Relaxed structures: Co8Al

Films of Co8Al with (001) faces were cut to different thicknesses. Each has the bulk's composition, and bare surfaces. The in-plane lattice was held at the bulk's, and all atoms relaxed.

Co8Al (I4/mmm), spin-polarized, relaxed in r2SCAN:
{"group": "I4/mmm", "cell": {"a": 7.509, "c": 3.539}, "sites": [["Al", "2a", 0, 0, 0], ["Co", "8h", 0.1716, 0.1716, 0.5], ["Co", "8i", 0, 0.339, 0]]}

The (001) surface of Co8Al (I4/mmm), 3.5 Å film, spin-polarized, relaxed in r2SCAN:
18
Lattice="7.5092 0 0 0 7.5092 0 0 0 14.7413" pbc="T T F"
Al 3.755 3.755 6.298
Co 3.755 1.226 6.524
Co 1.226 3.755 6.524
Co 6.283 3.755 6.524
Co 3.755 6.283 6.524
Co 1.237 1.237 6.578
Co 6.272 1.237 6.578
Co 1.237 6.272 6.578
Co 6.272 6.272 6.578
Co 2.528 0 8.217
Co 4.981 0 8.217
Co 0 2.528 8.217
Co 2.517 2.517 8.163
Co 4.992 2.517 8.163
Co 0 4.981 8.217
Co 2.517 4.992 8.163
Co 4.992 4.992 8.163
Al 0 0 8.443

The (001) surface of Co8Al (I4/mmm), 3.5 Å film, spin-polarized, relaxed in PBEsol:
18
Lattice="7.4171 0 0 0 7.4171 0 0 0 14.7413" pbc="T T F"
Al 3.709 3.709 6.255
Co 1.206 1.206 6.633
Co 3.709 1.214 6.582
Co 6.211 1.206 6.633
Co 1.214 3.709 6.582
Co 6.204 3.709 6.582
Co 1.206 6.211 6.633
Co 3.709 6.204 6.582
Co 6.211 6.211 6.633
Co 2.502 2.502 8.108
Co 4.915 2.502 8.108
Co 2.502 4.915 8.108
Co 4.915 4.915 8.108
Co 2.495 0 8.16
Co 4.922 0 8.16
Co 0 2.495 8.16
Co 0 4.922 8.16
Al 0 0 8.486

The (001) surface of Co8Al (I4/mmm), 5.2 Å film, spin-polarized, relaxed in r2SCAN:
27
Lattice="7.5092 0 0 0 7.5092 0 0 0 16.4826" pbc="T T F"
Al 3.755 3.755 6.415
Co 3.755 1.233 6.521
Co 1.261 1.261 6.525
Co 6.248 1.261 6.525
Co 1.233 3.755 6.521
Co 6.277 3.755 6.521
Co 1.261 6.248 6.525
Co 6.248 6.248 6.525
Co 3.755 6.277 6.521
Al 0 0 8.241
Co 2.529 0 8.241
Co 4.98 0 8.241
Co 0 2.529 8.241
Co 2.489 2.489 8.241
Co 5.021 2.489 8.241
Co 0 4.98 8.241
Co 2.489 5.021 8.241
Co 5.021 5.021 8.241
Co 3.755 1.233 9.962
Co 1.261 1.261 9.958
Co 6.248 1.261 9.958
Co 1.233 3.755 9.962
Co 6.277 3.755 9.962
Co 1.261 6.248 9.958
Co 6.248 6.248 9.958
Co 3.755 6.277 9.962
Al 3.755 3.755 10.068

The (001) surface of Co8Al (I4/mmm), 5.2 Å film, spin-polarized, relaxed in PBEsol:
27
Lattice="7.4171 0 0 0 7.4171 0 0 0 16.4826" pbc="T T F"
Co 1.258 1.258 6.525
Co 6.159 1.258 6.525
Al 3.709 3.709 6.463
Co 1.258 6.159 6.525
Co 6.159 6.159 6.525
Co 3.709 1.199 6.566
Co 1.199 3.709 6.566
Co 6.218 3.709 6.566
Co 3.709 6.218 6.566
Al 0 0 8.241
Co 2.496 0 8.241
Co 4.921 0 8.241
Co 2.431 2.431 8.241
Co 4.986 2.431 8.241
Co 0 2.496 8.241
Co 0 4.921 8.241
Co 2.431 4.986 8.241
Co 4.986 4.986 8.241
Co 3.709 1.199 9.917
Co 1.199 3.709 9.917
Co 6.218 3.709 9.917
Co 3.709 6.218 9.917
Co 1.258 1.258 9.958
Co 6.159 1.258 9.958
Al 3.709 3.709 10.019
Co 1.258 6.159 9.958
Co 6.159 6.159 9.958

The (001) surface of Co8Al (I4/mmm), 7.0 Å film, spin-polarized, relaxed in r2SCAN:
36
Lattice="7.5092 0 0 0 7.5092 0 0 0 18.2238" pbc="T T F"
Al 3.755 3.755 6.422
Co 3.755 1.233 6.508
Co 1.252 1.252 6.513
Co 6.257 1.252 6.513
Co 1.233 3.755 6.508
Co 6.276 3.755 6.508
Co 1.252 6.257 6.513
Co 3.755 6.276 6.508
Co 6.257 6.257 6.513
Co 2.536 0 8.215
Co 4.974 0 8.215
Co 0 2.536 8.215
Co 2.468 2.468 8.214
Co 5.041 2.468 8.214
Co 0 4.974 8.215
Co 2.468 5.041 8.214
Co 5.041 5.041 8.214
Al 0 0 8.281
Al 3.755 3.755 9.943
Co 3.755 1.219 10.009
Co 1.286 1.286 10.01
Co 6.223 1.286 10.01
Co 1.219 3.755 10.009
Co 6.29 3.755 10.009
Co 1.286 6.223 10.01
Co 6.223 6.223 10.01
Co 3.755 6.29 10.009
Co 2.521 0 11.716
Co 4.988 0 11.716
Co 0 2.521 11.716
Co 2.502 2.502 11.711
Co 5.007 2.502 11.711
Co 0 4.988 11.716
Co 2.502 5.007 11.711
Co 5.007 5.007 11.711
Al 0 0 11.801

The (001) surface of Co8Al (I4/mmm), 7.0 Å film, spin-polarized, relaxed in PBEsol:
36
Lattice="7.4171 0 0 0 7.4171 0 0 0 18.2238" pbc="T T F"
Al 3.709 3.709 6.452
Co 1.225 1.225 6.559
Co 3.709 1.195 6.574
Co 6.192 1.225 6.559
Co 1.195 3.709 6.574
Co 6.222 3.709 6.574
Co 1.225 6.192 6.559
Co 3.709 6.222 6.574
Co 6.192 6.192 6.559
Co 2.504 0 8.231
Co 4.913 0 8.231
Co 2.425 2.425 8.202
Co 4.992 2.425 8.202
Co 0 2.504 8.231
Co 0 4.913 8.231
Co 2.425 4.992 8.202
Co 4.992 4.992 8.202
Al 0 0 8.336
Al 3.709 3.709 9.888
Co 3.709 1.205 9.993
Co 1.283 1.283 10.022
Co 6.134 1.283 10.022
Co 1.205 3.709 9.993
Co 6.212 3.709 9.993
Co 1.283 6.134 10.022
Co 6.134 6.134 10.022
Co 3.709 6.212 9.993
Co 2.513 0 11.65
Co 4.904 0 11.65
Co 0 2.513 11.65
Co 2.484 2.484 11.665
Co 4.934 2.484 11.665
Co 0 4.904 11.65
Co 2.484 4.934 11.665
Co 4.934 4.934 11.665
Al 0 0 11.772
